Relaxed structures: CdZnO2

The amount of N in strained CdZnO2 was varied, by putting it in place of one O atom (next to 3 Cd and 1 Zn) in cells of 36, 16 and 8 atoms. In each cell the atoms and the lattice normal to the strained plane relaxed.

N substituting for O (next to 3 Cd and 1 Zn) in CdZnO2 (P3m1), under -2.4% of biaxial strain in the (0001) plane (on the ordered crystal's own axes), 5.56% N, spin-polarized, relaxed in PBEsol (Quantum ESPRESSO):
{"group": "R3m", "cell": {"a": 9.876, "c": 17.315}, "sites": [["Cd", "9b", 0.2181, 0.109, 0.1739], ["Cd", "9b", 0.2214, 0.1107, 0.8388], ["Cd", "9b", 0.2218, 0.4435, 0.1725], ["N", "3a", 0, 0, 0.113], ["O", "3a", 0, 0, 0.4479], ["O", "3a", 0, 0, 0.7794], ["O", "9b", 0.2216, 0.4433, 0.9666], ["O", "9b", 0.222, 0.4439, 0.2986], ["O", "9b", 0.2222, 0.1111, 0.964], ["O", "18c", 0.0018, 0.3335, 0.7809], ["Zn", "3a", 0, 0, 0.0032], ["Zn", "3a", 0, 0, 0.3363], ["Zn", "3a", 0, 0, 0.6681], ["Zn", "18c", 0.0012, 0.3336, 0.6693]]}

N substituting for O (next to 3 Cd and 1 Zn) in CdZnO2 (P3m1), under -2.4% of biaxial strain in the (0001) plane (on the ordered crystal's own axes), 12.5% N, spin-polarized, relaxed in PBEsol (Quantum ESPRESSO):
{"group": "P3m1", "cell": {"a": 6.584, "c": 5.786}, "sites": [["Cd", "1c", "2/3", "1/3", 0.5204], ["Cd", "3d", 0.1641, 0.3282, 0.5183], ["N", "1a", 0, 0, 0.3375], ["O", "1c", "2/3", "1/3", 0.8975], ["O", "3d", 0.0014, 0.5007, 0.3433], ["O", "3d", 0.1678, 0.3356, 0.8944], ["Zn", "1a", 0, 0, 0.0079], ["Zn", "3d", 0.0008, 0.5004, 0.0083]]}

N substituting for O (next to 3 Cd and 1 Zn) in CdZnO2 (P3m1), under -2.4% of biaxial strain in the (0001) plane (on the ordered crystal's own axes), 25% N, spin-polarized, relaxed in PBEsol (Quantum ESPRESSO):
8
Lattice="1.6461 -2.8511 0 -3.2922 0 0 0 0 -11.596" pbc="T T T"
O -1.646 -0.95 -10.963
Cd -1.646 -0.95 -8.792
O 0 0 -7.773
Zn 0 0 -5.849
O -1.646 -0.95 -5.202
Cd -1.646 -0.95 -3.019
N 0 0 -1.991
Zn 0 0 -0.059
